Relaxed structures: Ga2S3

Biaxial strain was applied to Ga2S3 in the (11-20) plane. Positive strain is tensile. The atoms and the rest of the lattice relaxed, so that the only stress is the imposed one.

Ga2S3 (P61), -1% biaxial strain in the (11-20) plane, relaxed in PBEsol (doubtful):
{"group": "P2_1", "cell": {"a": 6.368, "b": 17.838, "c": 6.368, "beta": 119.2}, "sites": [["Ga", "2a", 0.0069, 0.6668, 0.673], ["Ga", "2a", 0.0153, 0.3309, 0.6557], ["Ga", "2a", 0.3261, 0.3334, 0.3321], ["Ga", "2a", 0.3305, 0.5003, 0.0067], ["Ga", "2a", 0.3458, 0.9978, 0.363], ["Ga", "2a", 0.3631, 0.1644, 0.0157], ["S", "2a", 0.0039, 0.3787, 0.3315], ["S", "2a", 0.0052, 0.5372, 0.6476], ["S", "2a", 0.0055, 0.2022, 0.6843], ["S", "2a", 0.3227, 0.7126, 0.993], ["S", "2a", 0.323, 0.8691, 0.3242], ["S", "2a", 0.3236, 0.0357, 0.0039], ["S", "2a", 0.3326, 0.546, 0.3293], ["S", "2a", 0.3537, 0.2038, 0.3566], ["S", "2a", 0.3543, 0.3707, 0.0002]]}

Ga2S3 (P61), -1% biaxial strain in the (11-20) plane, relaxed in r2SCAN:
{"group": "P2_1", "cell": {"a": 6.438, "b": 17.962, "c": 6.438, "beta": 119.19}, "sites": [["Ga", "2a", 0.0073, 0.9997, 0.3302], ["Ga", "2a", 0.0163, 0.3361, 0.364], ["Ga", "2a", 0.3262, 0.3332, 0.9926], ["Ga", "2a", 0.3319, 0.1666, 0.3253], ["Ga", "2a", 0.3445, 0.6696, 0.9841], ["Ga", "2a", 0.3638, 0.5027, 0.3462], ["S", "2a", 0.0005, 0.6284, 0.6556], ["S", "2a", 0.0121, 0.4641, 0.3325], ["S", "2a", 0.0136, 0.288, 0.6769], ["S", "2a", 0.3163, 0.7976, 0.9861], ["S", "2a", 0.3295, 0.9546, 0.3394], ["S", "2a", 0.333, 0.6308, 0.3233], ["S", "2a", 0.3384, 0.1218, 0.0106], ["S", "2a", 0.3432, 0.4619, 0.9959], ["S", "2a", 0.3469, 0.2953, 0.3448]]}

Ga2S3 (P61), +1% biaxial strain in the (11-20) plane, relaxed in PBEsol (doubtful):
{"group": "P2_1", "cell": {"a": 6.372, "b": 18.199, "c": 6.446, "beta": 119.62}, "sites": [["Ga", "2a", 0.0031, 0.8334, 0.3294], ["Ga", "2a", 0.02, 0.1695, 0.3671], ["Ga", "2a", 0.3271, 0.1667, 0.996], ["Ga", "2a", 0.3326, 0.0002, 0.3292], ["Ga", "2a", 0.3455, 0.503, 0.9818], ["Ga", "2a", 0.3637, 0.3363, 0.344], ["S", "2a", 0.0009, 0.4614, 0.6472], ["S", "2a", 0.0085, 0.2967, 0.3296], ["S", "2a", 0.0095, 0.1218, 0.6766], ["S", "2a", 0.3142, 0.6302, 0.9875], ["S", "2a", 0.3272, 0.4635, 0.3173], ["S", "2a", 0.328, 0.789, 0.3347], ["S", "2a", 0.332, 0.9557, 0.0102], ["S", "2a", 0.3525, 0.2948, 0.9987], ["S", "2a", 0.3559, 0.1283, 0.352]]}

Ga2S3 (P61), +1% biaxial strain in the (11-20) plane, relaxed in r2SCAN:
{"group": "P2_1", "cell": {"a": 6.44, "b": 18.325, "c": 6.516, "beta": 119.61}, "sites": [["Ga", "2a", 0.0037, 0.8334, 0.3293], ["Ga", "2a", 0.0206, 0.1699, 0.3678], ["Ga", "2a", 0.3264, 0.1666, 0.9955], ["Ga", "2a", 0.3325, 0.0002, 0.3287], ["Ga", "2a", 0.3455, 0.5034, 0.9811], ["Ga", "2a", 0.3643, 0.3367, 0.3442], ["S", "2a", 0.0014, 0.4606, 0.6565], ["S", "2a", 0.0158, 0.1225, 0.6764], ["S", "2a", 0.0164, 0.2965, 0.3379], ["S", "2a", 0.3149, 0.63, 0.9796], ["S", "2a", 0.3283, 0.7896, 0.3412], ["S", "2a", 0.3358, 0.4633, 0.3176], ["S", "2a", 0.3386, 0.9563, 0.0165], ["S", "2a", 0.3434, 0.2939, 0.9996], ["S", "2a", 0.3463, 0.1274, 0.3434]]}

Ga2S3 (P61), +2% biaxial strain in the (11-20) plane, relaxed in PBEsol (doubtful):
{"group": "P2_1", "cell": {"a": 6.338, "b": 18.379, "c": 6.486, "beta": 119.25}, "sites": [["Ga", "2a", 0.0015, 0.4997, 0.6679], ["Ga", "2a", 0.0216, 0.1633, 0.6576], ["Ga", "2a", 0.3261, 0.1665, 0.3272], ["Ga", "2a", 0.3304, 0.3334, 0.0027], ["Ga", "2a", 0.3485, 0.8303, 0.371], ["Ga", "2a", 0.3642, 0.9966, 0.019], ["S", "2a", 0.0053, 0.3723, 0.6489], ["S", "2a", 0.0065, 0.2101, 0.3371], ["S", "2a", 0.0133, 0.0369, 0.6842], ["S", "2a", 0.3179, 0.5433, 0.9863], ["S", "2a", 0.3237, 0.7039, 0.334], ["S", "2a", 0.3285, 0.8702, 0.0184], ["S", "2a", 0.3331, 0.3778, 0.3211], ["S", "2a", 0.352, 0.206, 0.0003], ["S", "2a", 0.3543, 0.0393, 0.3504]]}

Ga2S3 (P61), +2% biaxial strain in the (11-20) plane, relaxed in r2SCAN:
{"group": "P2_1", "cell": {"a": 6.406, "b": 18.506, "c": 6.557, "beta": 119.24}, "sites": [["Ga", "2a", 0.0018, 0.8334, 0.3271], ["Ga", "2a", 0.0229, 0.1701, 0.3716], ["Ga", "2a", 0.3268, 0.1666, 0.9967], ["Ga", "2a", 0.3334, 0.0003, 0.3315], ["Ga", "2a", 0.3452, 0.5037, 0.9803], ["Ga", "2a", 0.3646, 0.337, 0.3426], ["S", "2a", 0.0043, 0.4599, 0.6586], ["S", "2a", 0.018, 0.2959, 0.3421], ["S", "2a", 0.0181, 0.1229, 0.6786], ["S", "2a", 0.3111, 0.6296, 0.974], ["S", "2a", 0.3307, 0.7906, 0.3432], ["S", "2a", 0.3378, 0.4629, 0.3163], ["S", "2a", 0.3381, 0.9573, 0.0198], ["S", "2a", 0.3425, 0.2932, 0.0006], ["S", "2a", 0.3468, 0.1269, 0.3427]]}

Ga2S3 (P61), +2% biaxial strain in the (11-20) plane, other dimensions held, relaxed in PBEsol (doubtful):
{"group": "P2_1", "cell": {"a": 6.406, "b": 18.379, "c": 6.503, "beta": 119.51}, "sites": [["Ga", "2a", 0.0012, 0.8334, 0.3283], ["Ga", "2a", 0.0228, 0.1699, 0.3703], ["Ga", "2a", 0.3281, 0.1667, 0.9978], ["Ga", "2a", 0.3325, 0.0003, 0.3311], ["Ga", "2a", 0.3452, 0.5035, 0.9794], ["Ga", "2a", 0.3656, 0.3368, 0.3434], ["S", "2a", 0.0022, 0.4607, 0.6509], ["S", "2a", 0.0148, 0.2964, 0.3356], ["S", "2a", 0.015, 0.1222, 0.6786], ["S", "2a", 0.312, 0.6299, 0.9799], ["S", "2a", 0.3276, 0.7895, 0.3391], ["S", "2a", 0.3323, 0.4633, 0.3156], ["S", "2a", 0.3356, 0.9562, 0.0161], ["S", "2a", 0.3497, 0.2941, 0.9996], ["S", "2a", 0.3529, 0.1277, 0.3494]]}

Ga2S3 (P61), +2% biaxial strain in the (11-20) plane, other dimensions held, relaxed in r2SCAN:
{"group": "P2_1", "cell": {"a": 6.476, "b": 18.506, "c": 6.574, "beta": 119.51}, "sites": [["Ga", "2a", 0.0017, 0.8334, 0.3283], ["Ga", "2a", 0.0237, 0.1703, 0.371], ["Ga", "2a", 0.3276, 0.1667, 0.9973], ["Ga", "2a", 0.3325, 0.0003, 0.3306], ["Ga", "2a", 0.3451, 0.5038, 0.9784], ["Ga", "2a", 0.3665, 0.3371, 0.3434], ["S", "2a", 0.0025, 0.4599, 0.6599], ["S", "2a", 0.0216, 0.1228, 0.6784], ["S", "2a", 0.0228, 0.2962, 0.3436], ["S", "2a", 0.3127, 0.6297, 0.9722], ["S", "2a", 0.3276, 0.7901, 0.3456], ["S", "2a", 0.3407, 0.2933, 0.0003], ["S", "2a", 0.3408, 0.4631, 0.3159], ["S", "2a", 0.3424, 0.9568, 0.0227], ["S", "2a", 0.3435, 0.1268, 0.3409]]}
